Computed properties of Cs2BaSnBr5Cl (Amm2)

This crystal was built from Cs2PbSnBr6 (P4/mmm; itself made from CsPbBr3 by substitution) by replacing 16.7% of the Br by Cl in an ordered pattern, then replacing Pb by Ba.

VASP relaxed the cell in PBEsol, with PBE PAW potentials (Cl, Br, Sn_d, Cs_sv, Ba_sv), a 450 eV cutoff, Gaussian smearing of 0.02 eV. That geometry also served for the hybrid HSE06@PBE (GPAW).

Computing times, on virtual CPUs of a shared server
Method | k-points | One run
PBEsol (VASP) | 3×3×4 | not given
HSE06@PBE (GPAW) | 2×2×3 | 1.9 min on 4 CPUs
One run is the wall time to compute the 10-atom cell from scratch, at fixed geometry with those k-points, plus any analysis of its bands, orbitals and charges, which differs between methods.

A machine-learned potential finds that this structure, once disturbed, distorts and gains at least 26 meV per atom. The formation energy's elemental references include the Br2 molecule.

Property | Method and value
Band gap (eV) | PBEsol gives 1.87, HSE06@PBE gives 2.54
Formation energy (eV/atom) | PBEsol gives −1.736
Volume per atom (Å³) | PBEsol gives 42.70
Harmonic-mean hole mass (m_e) | PBEsol gives 0.34

In PBEsol the gap is nearly direct; the valence edge is mainly Br p and Sn s; the conduction edge is mainly Sn p.

At 0 K, the machine-learned potential MACE-MPA-0 finds it unstable, with imaginary vibration at the zone centre (down to 58i cm⁻¹).

The crystal is orthorhombic (Amm2). Its primitive cell in JSON:
{"lattice_angstrom": [[8.4592, 0.0696, 0.0], [0.0696, 8.4592, 0.0], [0.0, 0.0, 5.9675]], "species": ["Cl", "Br", "Br", "Br", "Br", "Br", "Sn", "Cs", "Cs", "Ba"], "fractional": [[0.7442, 0.2558, 0.5], [0.7747, 0.7085, 0.5], [0.5175, 0.4825, 0.0], [0.2643, 0.7357, 0.5], [0.2915, 0.2253, 0.5], [0.9396, 0.0604, 0.0], [0.5113, 0.4887, 0.5], [0.9464, 0.4907, 0.0], [0.5093, 0.0536, 0.0], [0.0011, 0.9989, 0.5]]}